Tetragonal Sr2TeF2 from first principles

The starting structure is a calculated one, made by putting other elements into a structure from the Materials Project or the Crystallography Open Database and relaxing it with the learned potential PET-OMat.

Method
Structure relaxed by r2SCAN in the program VASP. Also run on that structure: the hybrid HSE06 (VASP).

Computing times, on virtual CPUs of a shared Intel Xeon server
Method | k-points | One run
r2SCAN (VASP) | 6×6×6 | 3.1 min on 1 CPU
HLE17 (VASP) | 6×6×6 | 4.9 min on 1 CPU
MS2 (VASP) | 6×6×6 | 11 min on 1 CPU
N12-SX (VASP) | 4×4×4 | 7.3 min on 4 CPUs
HSE06 (VASP) | 8×8×8 | 13 min on 16 CPUs
HSE06+BSE (VASP) | 7×7×7 | 21 min on 16 CPUs
One run is the wall time to compute the 5-atom cell from scratch, at fixed geometry with those k-points, plus any analysis of its bands, orbitals and charges, which differs between methods. HSE06 (VASP) takes its exact exchange from every second k-point along each axis. The time of a method with +BSE in its name includes its semilocal bands and screening, but not the run whose gap it borrows.

Spin-orbit coupling is left out of the properties listed below, though the crystal holds Te. For the thermal conductivity, force constants were fitted to randomly displaced supercells, with k-meshes of their own, for the phonons' Boltzmann equation with three-phonon, four-phonon and isotope scattering. The crystal is perfect, ordered and at its 0 K volume, and conduction and scattering by electrons are left out. With r2SCAN or PBEsol, half of about 90 measured crystals came within a fifth and nine in ten within a factor of 2, not counting the softest and most anharmonic, for which no value is given. Where no program gave Born charges under r2SCAN, PBEsol's were used, which in eleven tests changed a value by up to 4%. A learned potential lacks long-range dipole forces, and is typically 10 to 25% from DFT.

Structure
The crystal is tetragonal (I4/mmm). Its primitive cell in extended XYZ format, in Å:
5
Lattice="0 -4.1646 0 -4.1646 0 0 2.0823 -2.0823 -6.5985" pbc="T T T"
F -2.082 -4.165 -3.299
F 0 -2.082 -3.299
Sr -2.082 -2.082 -1.932
Sr 0 -4.165 -4.667
Te 0 0 0

Properties
Band gap (eV): r2SCAN gives 2.81, HSE06 gives 3.14
Formation energy (eV/atom): r2SCAN gives −3.356
Volume per atom (Å³): r2SCAN gives 22.89
Mean lattice thermal conductivity at 300 K (W/(m K)): r2SCAN gives 4.32

In r2SCAN the gap is indirect; the valence edge is mainly Te p; the conduction edge is mainly Sr d. The machine-learned potential PET-MAD-S 1.6 disagrees on the mean lattice thermal conductivity at 300 K, giving 5.52 W/(m K). Excitons were added by the Bethe-Salpeter equation (HSE06+BSE, in VASP), on r2SCAN bands moved rigidly to the gap of HSE06. In tests, such excitons' binding energies lay 10 to 90% above those of published calculations. The ions are held still. In a polar crystal their screening weakens the real binding, at times severalfold if it is well under 1 eV. The equation's k-mesh and limited bands can put its refractive index 5% off, or 10% near the absorption edge. HSE06's gap is often 1 to 3 eV too narrow in a wide-gap crystal, and about 1 eV in a thin film, which puts the excitons too low by as much, and an index up to 15% too high. In HSE06+BSE, the lowest direct exciton's binding energy is 0.51 eV, the lowest bright exciton's energy is 2.87 eV and the mean refractive index at 589 nm is 2.38. The binding energy counts from the smallest direct gap, and that exciton is bright.

Stability
At 0 K, r2SCAN finds no imaginary vibration at the zone centre.